Crystal record: PbMg4Se2Te3 (I-4m2)

PbMg4Se2Te3 was built from PbCd4Se2Te3 (I-4m2; itself made from CdTe by substitution) by replacing Cd by Mg.

How was it computed?
r2SCAN: meta-GGA DFT (VASP), gave the structure
HSE06: hybrid DFT (VASP), at the r2SCAN geometry
PBEsol: plane-wave DFT (VASP), relaxed for itself

Computing times, on virtual CPUs of a shared Intel Xeon server
Method | k-points | One run
r2SCAN (VASP) | 7×7×7 | 3.4 min on 8 CPUs
PBEsol (VASP) | 7×7×7 | 2.8 min on 2 CPUs
HSE06 (VASP) | 4×4×4 | 10 min on 16 CPUs
One run is the wall time to compute the 10-atom cell from scratch, at fixed geometry with those k-points, plus any analysis of its bands, orbitals and charges, which differs between methods.

A machine-learned potential finds that this structure, once disturbed, distorts and gains at least 22 meV per atom. Spin-orbit coupling is left out of the properties listed below, though the crystal holds Pb and Te.

Where are the atoms?
{"space_group": "I-4m2 (No. 119)", "abc_angstrom": [4.48, 4.48, 32.655], "angles": [90, 90, 90], "sites": [["Se", "4f", 0.5, 0, 0.1582], ["Mg", "4e", 0, 0, 0.3002], ["Mg", "4e", 0, 0, 0.1167], ["Te", "4f", 0, 0.5, 0.0665], ["Te", "2c", 0, 0.5, 0.25], ["Pb", "2b", 0, 0, 0.5]]}

Mg has 2 Se at 2.62 and 2 Te at 2.78 Å.

What does the calculation predict?
Property | r2SCAN | HSE06 | PBEsol
Band gap (eV) | 1.64 | 1.94 | 1.32
Formation energy (eV/atom) | −1.021 | n/a | −0.797
Volume per atom (Å³) | 32.77 | n/a | 32.41
Harmonic-mean electron mass (m_e) | 0.821 | n/a | 0.726
Harmonic-mean hole mass (m_e) | 1.30 | n/a | 1.21

In r2SCAN the gap is indirect; the valence edge is mainly Te p.

What is known of its stability?
At 0 K, the machine-learned potential PET-OMat-S finds it unstable against strain.